Magnetic moments of Gd3MnPb3Bi2 (P63/mcm)

The starting structure is that of Ce3MnBi5 (P63/mcm), with Ce replaced by Gd, and the Bi on one of its sites replaced by Pb.

Method
VASP relaxed the atoms and the lattice in PBE+U, with PBE PAW potentials (Mn_pv, Gd, Pb_d, Bi), a 520 eV cutoff, Gaussian smearing of 0.1 eV, U = 6 eV on Gd f and 3×3×4 k-points along the computed cell's own vectors. The spins are collinear and spin–orbit coupling is left out, so no moment has an orbital part. An atom's moment is the part within a sphere round it, so the atoms' moments needn't add up to the cell's. In a test, such moments on V to Ni lay typically 0.2 to 0.4 μB from measured ordered moments. In a test, a search of spin orders like the one below ended with antiparallel spins for three in four known antiferromagnets, and with parallel ones for seven in eight ferromagnets.

Computing times, on virtual CPUs of a shared server
Method | k-points | Work | Runs | Total CPU time
PBE+U (VASP) | 3×3×4 | 1 cell of 18 atoms, relaxed | 5 | 23 h
A total includes any relaxation, mostly from another method's geometry, and further runs for band edges, spin states, other properties or references, whose cells and meshes can differ.

The PBE+U formation energy is against the pure elements, each relaxed by the same method, and has no fitted corrections. In a test on known compounds, such values lay typically 0.05 eV per atom from measured enthalpies, and over 0.18 in one case of ten. It doesn't show whether the crystal is stable against other compounds.

Results
Property | Method and value
Net spin moment of the 18-atom cell | PBE+U gives 36.50 μB
Formation energy | PBE+U gives −0.334 eV/atom
Volume | PBE+U gives 27.80 Å³ per atom

In PBE+U the state given has antiparallel spins that don't cancel, and no gap or one of under 0.1 eV. Its spins started with sizes of 4 μB on Mn and 7 μB on Gd. The crystal was first relaxed from a start with the spin of Gd opposed to those of the 3d metals, and two other patterns of signs were then tried at that geometry. The first state is the one given. The nearest other had antiparallel spins that cancel, and lay 5 meV per atom of Gd or Mn above it. So small a difference leaves the true order open. The relaxation kept the symmetry of the atoms and their starting spins. Any distortions of under 0.02 Å were then averaged out.

Structure
The crystal is hexagonal, P63/mcm (No. 193), with a = 9.511 Å, c = 6.387 Å. These and the sites are of the conventional cell, and the computed one has 18 atoms.

Element | Site | Position | Spin moment in PBE+U (μB)
Mn | 2b | 0, 0, 0 | −3.48
Gd | 6g | 0, 0.6083, 1/4 | 6.94
Pb | 6g | 0, 0.2491, 1/4 | 0.04
Bi | 4d | 1/3, 2/3, 0 | −0.05